Relaxed structures: ErNiBi

In ErNiBi, every Bi atom was replaced by As or Sb. Each began in the structure of ErNiBi, and the atoms and the lattice relaxed within its symmetry.

ErNiBi (F-43m), spin-polarized, relaxed in PBEsol+U (VASP):
{"group": "F-43m", "cell": {"a": 6.351}, "sites": [["Bi", "4b", 0, 0, 0.5], ["Er", "4a", 0, 0, 0], ["Ni", "4c", 0.25, 0.25, 0.25]]}

ErNiBi (F-43m), spin-polarized, relaxed in N12 (VASP):
{"group": "F-43m", "cell": {"a": 6.451}, "sites": [["Bi", "4b", 0, 0, 0.5], ["Er", "4a", 0, 0, 0], ["Ni", "4c", 0.25, 0.25, 0.25]]}

ErNiBi (F-43m), spin-polarized, relaxed in HSE06 (our DFT code):
{"group": "F-43m", "cell": {"a": 6.401}, "sites": [["Bi", "4b", 0, 0, 0.5], ["Er", "4a", 0, 0, 0], ["Ni", "4c", 0.25, 0.25, 0.25]]}

ErNiBi (F-43m), spin-polarized, relaxed in HSEsol (our DFT code):
{"group": "F-43m", "cell": {"a": 6.33}, "sites": [["Bi", "4b", 0, 0, 0.5], ["Er", "4a", 0, 0, 0], ["Ni", "4c", 0.25, 0.25, 0.25]]}

ErNiAs (F-43m), spin-polarized, relaxed in PBEsol+U (VASP):
{"group": "F-43m", "cell": {"a": 5.972}, "sites": [["As", "4b", 0, 0, 0.5], ["Er", "4a", 0, 0, 0], ["Ni", "4c", 0.25, 0.25, 0.25]]}

ErNiAs (F-43m), spin-polarized, relaxed in N12 (VASP):
{"group": "F-43m", "cell": {"a": 6.004}, "sites": [["As", "4b", 0, 0, 0.5], ["Er", "4a", 0, 0, 0], ["Ni", "4c", 0.25, 0.25, 0.25]]}

ErNiAs (F-43m), spin-polarized, relaxed in r2SCAN (our DFT code):
{"group": "F-43m", "cell": {"a": 6.007}, "sites": [["As", "4b", 0, 0, 0.5], ["Er", "4a", 0, 0, 0], ["Ni", "4c", 0.25, 0.25, 0.25]]}

ErNiAs (F-43m), spin-polarized, relaxed in HSE06 (our DFT code):
{"group": "F-43m", "cell": {"a": 6.02}, "sites": [["As", "4b", 0, 0, 0.5], ["Er", "4a", 0, 0, 0], ["Ni", "4c", 0.25, 0.25, 0.25]]}

ErNiAs (F-43m), spin-polarized, relaxed in HSEsol (our DFT code):
{"group": "F-43m", "cell": {"a": 5.956}, "sites": [["As", "4b", 0, 0, 0.5], ["Er", "4a", 0, 0, 0], ["Ni", "4c", 0.25, 0.25, 0.25]]}

ErNiSb (F-43m), spin-polarized, relaxed in PBEsol (our DFT code):
{"group": "F-43m", "cell": {"a": 6.251}, "sites": [["Er", "4a", 0, 0, 0], ["Ni", "4c", 0.25, 0.25, 0.25], ["Sb", "4b", 0, 0, 0.5]]}

ErNiSb (F-43m), spin-polarized, relaxed in N12 (VASP):
{"group": "F-43m", "cell": {"a": 6.279}, "sites": [["Er", "4a", 0, 0, 0], ["Ni", "4c", 0.25, 0.25, 0.25], ["Sb", "4b", 0, 0, 0.5]]}

ErNiSb (F-43m), spin-polarized, relaxed in r2SCAN (our DFT code):
{"group": "F-43m", "cell": {"a": 6.275}, "sites": [["Er", "4a", 0, 0, 0], ["Ni", "4c", 0.25, 0.25, 0.25], ["Sb", "4b", 0, 0, 0.5]]}

ErNiSb (F-43m), spin-polarized, relaxed in HSE06 (our DFT code):
{"group": "F-43m", "cell": {"a": 6.28}, "sites": [["Er", "4a", 0, 0, 0], ["Ni", "4c", 0.25, 0.25, 0.25], ["Sb", "4b", 0, 0, 0.5]]}

ErNiSb (F-43m), spin-polarized, relaxed in HSEsol (our DFT code):
{"group": "F-43m", "cell": {"a": 6.214}, "sites": [["Er", "4a", 0, 0, 0], ["Ni", "4c", 0.25, 0.25, 0.25], ["Sb", "4b", 0, 0, 0.5]]}

ErNiSb (F-43m), held on the lattice of ErNiBi, spin-polarized, relaxed in PBEsol (our DFT code):
{"group": "F-43m", "cell": {"a": 6.387}, "sites": [["Er", "4a", 0, 0, 0], ["Ni", "4c", 0.25, 0.25, 0.25], ["Sb", "4b", 0, 0, 0.5]]}

ErNiSb (F-43m), held on the lattice of ErNiBi, spin-polarized, relaxed in N12 (VASP):
{"group": "F-43m", "cell": {"a": 6.451}, "sites": [["Er", "4a", 0, 0, 0], ["Ni", "4c", 0.25, 0.25, 0.25], ["Sb", "4b", 0, 0, 0.5]]}

ErNiSb (F-43m), held on the lattice of ErNiBi, spin-polarized, relaxed in r2SCAN (our DFT code):
{"group": "F-43m", "cell": {"a": 6.406}, "sites": [["Er", "4a", 0, 0, 0], ["Ni", "4c", 0.25, 0.25, 0.25], ["Sb", "4b", 0, 0, 0.5]]}

ErNiSb (F-43m), held on the lattice of ErNiBi, spin-polarized, relaxed in HSE06 (our DFT code):
{"group": "F-43m", "cell": {"a": 6.401}, "sites": [["Er", "4a", 0, 0, 0], ["Ni", "4c", 0.25, 0.25, 0.25], ["Sb", "4b", 0, 0, 0.5]]}

ErNiSb (F-43m), held on the lattice of ErNiBi, spin-polarized, relaxed in HSEsol (our DFT code):
{"group": "F-43m", "cell": {"a": 6.33}, "sites": [["Er", "4a", 0, 0, 0], ["Ni", "4c", 0.25, 0.25, 0.25], ["Sb", "4b", 0, 0, 0.5]]}
